Relaxed structures: TiNbB2

One point defect at a time was put into TiNbB2: B vacancy (site 2 of 2); Ti vacancy; H interstitial. The perfect cell has 28 atoms. Its lattice was held, and the atoms relaxed.

TiNbB2 (Amm2), relaxed in r2SCAN:
{"group": "Amm2", "cell": {"a": 3.096, "b": 3.286, "c": 8.647}, "sites": [["B", "2a", 0, 0, 0.5568], ["B", "2b", 0.5, 0, 0.4417], ["Nb", "2b", 0.5, 0, 0.146], ["Ti", "2a", 0, 0, 0.8555]]}

TiNbB2 (Amm2), relaxed in PBEsol:
{"group": "Amm2", "cell": {"a": 3.084, "b": 3.264, "c": 8.582}, "sites": [["B", "2a", 0, 0, 0.5573], ["B", "2b", 0.5, 0, 0.441], ["Nb", "2b", 0.5, 0, 0.1461], ["Ti", "2a", 0, 0, 0.8557]]}

A neutral B vacancy (site 2 of 2) in TiNbB2 (Amm2), 28-atom cell, relaxed in r2SCAN:
27
Lattice="3.0958 -4.9284 4.3234 -3.0958 4.9284 4.3234 -3.0958 -6.5713 0" pbc="T T T"
Ti 0 0 1.159
Ti -3.074 -3.293 1.261
Ti -0.022 -3.278 1.261
Nb -1.547 -8.168 3.078
Nb -1.556 -4.978 3.094
Nb -1.54 -1.593 3.094
Nb -1.549 1.597 3.078
B -0.014 -9.841 3.813
B -3.091 -3.299 3.827
B -0.005 -3.272 3.827
B -3.082 3.27 3.813
B 0.038 -6.571 3.863
B -3.134 0 3.863
B 1.583 -6.575 4.815
B -4.641 -3.295 4.805
B -1.548 -3.286 4.827
B 1.545 -3.276 4.805
B -4.678 0.004 4.815
B -1.41 -6.576 4.897
B -1.685 0.004 4.897
Ti -3.094 -4.957 5.531
Ti -0.002 -1.614 5.531
Ti 0.031 -4.923 5.581
Ti -3.127 -1.648 5.581
Nb -1.541 -6.578 7.369
Nb -1.548 -3.286 7.372
Nb -1.554 0.006 7.369

A neutral B vacancy (site 2 of 2) in TiNbB2 (Amm2), 28-atom cell, relaxed in PBEsol:
27
Lattice="3.0838 -4.8954 4.2912 -3.0838 4.8954 4.2912 -3.0838 -6.5272 0" pbc="T T T"
Ti 0 0 1.152
Ti -3.062 -3.272 1.253
Ti -0.022 -3.255 1.253
Nb -1.545 -8.112 3.055
Nb -1.551 -4.943 3.07
Nb -1.533 -1.584 3.07
Nb -1.539 1.585 3.055
B -0.014 -9.775 3.779
B 0.035 -6.526 3.829
B -3.078 -3.273 3.793
B -0.006 -3.255 3.793
B -3.118 -0.001 3.829
B -3.07 3.247 3.779
B 1.574 -6.531 4.785
B -4.624 -3.273 4.775
B -1.542 -3.264 4.795
B 1.54 -3.254 4.775
B -4.658 0.004 4.785
B -1.408 -6.531 4.866
B -1.676 0.003 4.866
Ti -3.082 -4.925 5.487
Ti 0.031 -4.888 5.541
Ti -3.115 -1.639 5.541
Ti -0.002 -1.602 5.487
Nb -1.537 -6.533 7.312
Nb -1.542 -3.264 7.316
Nb -1.547 0.006 7.312

A neutral Ti vacancy in TiNbB2 (Amm2), 28-atom cell, relaxed in r2SCAN:
27
Lattice="3.0958 -4.9284 4.3234 -3.0958 4.9284 4.3234 -3.0958 -6.5713 0" pbc="T T T"
Nb -1.575 -8.197 3.041
Nb -1.566 -4.953 3.033
Nb -1.529 -1.618 3.033
Nb -1.521 1.625 3.041
Nb 1.572 -4.933 3.123
Nb -4.668 -1.638 3.123
B -0.019 -6.584 3.812
B -3.084 -3.291 3.812
B -0.012 -3.28 3.812
B -3.077 0.012 3.812
B -0.009 -9.85 3.85
B 0 0 3.925
B -3.087 3.278 3.85
B 1.526 -6.6 4.816
B -4.621 -3.335 4.796
B -1.548 -3.286 4.796
B 1.525 -3.236 4.796
B -4.621 0.029 4.816
B -1.551 -6.568 4.851
B -1.545 -0.004 4.851
Ti -0.007 -8.17 5.573
Ti -3.112 -4.919 5.585
Ti -0.018 -4.928 5.557
Ti 0.016 -1.652 5.585
Ti -3.078 -1.644 5.557
Ti -3.089 1.599 5.573
Nb -1.548 -3.286 7.387

A neutral Ti vacancy in TiNbB2 (Amm2), 28-atom cell, relaxed in PBEsol:
27
Lattice="3.0838 -4.8954 4.2912 -3.0838 4.8954 4.2912 -3.0838 -6.5272 0" pbc="T T T"
Nb -1.571 -8.139 3.014
Nb -1.563 -4.922 3.009
Nb -1.521 -1.606 3.009
Nb -1.513 1.612 3.014
Nb 1.565 -4.9 3.095
Nb -4.649 -1.627 3.095
B -0.01 -9.78 3.814
B -0.018 -6.539 3.783
B -3.071 -3.268 3.782
B -0.013 -3.259 3.782
B -3.066 0.011 3.783
B -3.074 3.253 3.814
B 0 0 3.902
B 1.521 -6.557 4.783
B -1.543 -6.524 4.821
B -4.603 -3.313 4.765
B -1.542 -3.264 4.767
B 1.519 -3.214 4.765
B -4.605 0.03 4.783
B -1.541 -0.004 4.821
Ti -0.007 -8.117 5.532
Ti -3.099 -4.886 5.544
Ti -0.018 -4.894 5.517
Ti -3.065 -1.633 5.517
Ti 0.015 -1.641 5.544
Ti -3.077 1.589 5.532
Nb -1.542 -3.264 7.329

A neutral H interstitial in TiNbB2 (Amm2), 28-atom cell, relaxed in r2SCAN:
29
Lattice="3.0958 -4.9284 4.3234 -3.0958 4.9284 4.3234 -3.0958 -6.5713 0" pbc="T T T"
Ti -0.027 -3.288 1.222
Ti -3.096 -3.284 1.256
Ti 0.001 -0.006 1.255
Nb -1.547 -8.206 3.078
Nb -1.542 -4.93 3.063
Nb -1.545 -1.649 3.058
Nb -1.548 1.643 3.063
B 0 -6.571 3.84
B -3.095 -3.281 3.83
B -3.097 -0.005 3.83
B 0.002 -0.002 3.833
B -3.098 3.288 3.833
B 0.016 -9.858 3.88
B -0.016 -3.285 3.88
B -1.546 -6.567 4.835
B 1.546 -6.576 4.835
B -4.643 -3.262 4.802
B -1.551 -3.283 4.836
B 1.548 -3.286 4.843
B -4.641 -0.003 4.836
B -1.548 -0.023 4.802
Ti -3.069 -4.927 5.546
Ti 0 -4.93 5.579
Ti -3.096 -1.643 5.572
Ti -0.001 -1.636 5.578
H -1.548 1.643 6.458
Nb -1.551 -6.565 7.381
Nb -1.554 -3.284 7.387
Nb -1.549 -0.008 7.401

A neutral H interstitial in TiNbB2 (Amm2), 28-atom cell, relaxed in PBEsol:
29
Lattice="3.0838 -4.8954 4.2912 -3.0838 4.8954 4.2912 -3.0838 -6.5272 0" pbc="T T T"
Ti -3.084 -3.262 1.246
Ti -0.029 -3.265 1.213
Ti 0.001 -0.006 1.246
Nb -1.536 -4.897 3.04
Nb -1.539 -1.637 3.035
Nb -1.542 1.632 3.04
Nb -1.541 -8.15 3.055
B 0.015 -9.792 3.842
B 0 -6.527 3.808
B -3.083 -3.259 3.798
B -0.015 -3.263 3.842
B -3.085 -0.005 3.798
B 0.001 -0.001 3.801
B -3.085 3.265 3.801
B -1.54 -6.523 4.804
B 1.54 -6.531 4.804
B -1.544 -3.26 4.804
B 1.542 -3.264 4.812
B -4.625 -3.244 4.777
B -4.623 -0.003 4.804
B -1.543 -0.02 4.777
Ti -3.055 -4.894 5.505
Ti 0 -4.897 5.537
Ti -3.084 -1.632 5.531
Ti -0.001 -1.626 5.537
H -1.542 1.632 6.404
Nb -1.545 -6.522 7.326
Nb -1.548 -3.262 7.331
Nb -1.542 -0.009 7.346
